Relaxed structures: Sn2Si3C4Ge

Hydrostatic pressure was applied to Sn2Si3C4Ge. The atoms and the lattice relaxed at each pressure.

Sn2Si3C4Ge (R3m), at 1.5 GPa, relaxed in rev-vdW-DF2 (VASP):
{"group": "R3m", "cell": {"a": 3.174, "c": 50.154}, "sites": [["C", "3a", 0, 0, 0.0232], ["C", "3a", 0, 0, 0.1216], ["C", "3a", 0, 0, 0.4061], ["C", "3a", 0, 0, 0.8514], ["Ge", "3a", 0, 0, 0.5798], ["Si", "3a", 0, 0, 0.0845], ["Si", "3a", 0, 0, 0.3678], ["Si", "3a", 0, 0, 0.5301], ["Sn", "3a", 0, 0, 0.8076], ["Sn", "3a", 0, 0, 0.978]]}

Sn2Si3C4Ge (R3m), at 3 GPa, relaxed in rev-vdW-DF2 (VASP):
{"group": "R3m", "cell": {"a": 3.163, "c": 49.758}, "sites": [["C", "3a", 0, 0, 0.0227], ["C", "3a", 0, 0, 0.1217], ["C", "3a", 0, 0, 0.4059], ["C", "3a", 0, 0, 0.8518], ["Ge", "3a", 0, 0, 0.5805], ["Si", "3a", 0, 0, 0.0843], ["Si", "3a", 0, 0, 0.3673], ["Si", "3a", 0, 0, 0.5307], ["Sn", "3a", 0, 0, 0.8079], ["Sn", "3a", 0, 0, 0.9773]]}

Sn2Si3C4Ge (R3m), at 4.5 GPa, relaxed in rev-vdW-DF2 (VASP):
{"group": "R3m", "cell": {"a": 3.153, "c": 49.346}, "sites": [["C", "3a", 0, 0, 0.0222], ["C", "3a", 0, 0, 0.1217], ["C", "3a", 0, 0, 0.4057], ["C", "3a", 0, 0, 0.8523], ["Ge", "3a", 0, 0, 0.5812], ["Si", "3a", 0, 0, 0.0842], ["Si", "3a", 0, 0, 0.3669], ["Si", "3a", 0, 0, 0.5312], ["Sn", "3a", 0, 0, 0.8081], ["Sn", "3a", 0, 0, 0.9765]]}

Sn2Si3C4Ge (R3m), at 6 GPa, relaxed in rev-vdW-DF2 (VASP):
{"group": "R3m", "cell": {"a": 3.143, "c": 48.932}, "sites": [["C", "3a", 0, 0, 0.1471], ["C", "3a", 0, 0, 0.5946], ["C", "3a", 0, 0, 0.8782], ["C", "3a", 0, 0, 0.9784], ["Ge", "3a", 0, 0, 0.4179], ["Si", "3a", 0, 0, 0.4681], ["Si", "3a", 0, 0, 0.6336], ["Si", "3a", 0, 0, 0.916], ["Sn", "3a", 0, 0, 0.0244], ["Sn", "3a", 0, 0, 0.1916]]}
